Hexagonal Zr3CuAl3Sn2 from first principles

This crystal was derived from Zr3CuAl3Ge2 (P-62m) by replacing Ge by Sn.

r2SCAN: meta-GGA DFT (our DFT code), gave the structure
PBEsol: plane-wave DFT (our DFT code), relaxed for itself
PET-MAD-S 1.6: machine-learned potential, relaxed for itself

Computing times, on virtual CPUs of a shared Intel Xeon server
Method | k-points | One run
r2SCAN (our DFT code) | 5×5×8 | 1.7 min on 1 CPU
r2SCAN (VASP) | 5×5×8 | not given
PBEsol (our DFT code) | 5×5×8 | 63 s on 1 CPU
OFR2 (VASP) | 5×5×8 | not given
r2SCAN+SOC (our DFT code) | 5×5×8 | 4.4 min on 1 CPU
HSE06 (our DFT code) | 5×5×8 | 2.7 min on 4 CPUs
PET-MAD-S 1.6 | n/a | under 1 s on 1 CPU
One run is the wall time to compute the 9-atom cell from scratch, at fixed geometry with those k-points, plus any analysis of its bands, orbitals and charges, which differs between methods.

The density of states is a broadened average over interpolated bands, and can be 20% or more from the value at the Fermi level itself. A review of the runs doubts the density of states, as the average over energy may be far from the value at the Fermi level itself, and can even change the other way.

The crystal is hexagonal (P-62m). Its primitive cell in POSCAR format:
Zr3CuAl3Sn2
1.0
7.0887 0 0
-3.5443 6.139 0
0 0 3.9311
Al Cu Sn Zr
3 1 2 3
Direct
0.7684 0 0.5
0.2316 0.2316 0.5
0 0.7684 0.5
0 0 0
0.3333 0.6667 0.5
0.6667 0.3333 0.5
0.374 0 0
0.626 0.626 0
0 0.374 0

Formation energy (eV/atom): r2SCAN gives −0.469, PBEsol gives −0.475, PET-MAD-S 1.6 gives −0.434
Volume per atom (Å³): r2SCAN gives 19.01, PBEsol gives 18.64, PET-MAD-S 1.6 gives 19.15
Bulk modulus (GPa): PBEsol gives 113, PET-MAD-S 1.6 gives 105
Density of states at E_F (states/eV per atom): r2SCAN gives 0.21, PBEsol gives 0.24
Shear modulus (GPa): PBEsol gives 61, PET-MAD-S 1.6 gives 48
Debye temperature from elasticity (K): PBEsol gives 383, PET-MAD-S 1.6 gives 343
Highest phonon at Γ (cm⁻¹): PBEsol gives 311, PET-MAD-S 1.6 gives 308

It has no band gap in r2SCAN, and the states at the Fermi level are mainly Zr d. It has none in HSE06 either.

At 0 K, PBEsol finds no imaginary vibration in a supercell of 144 atoms.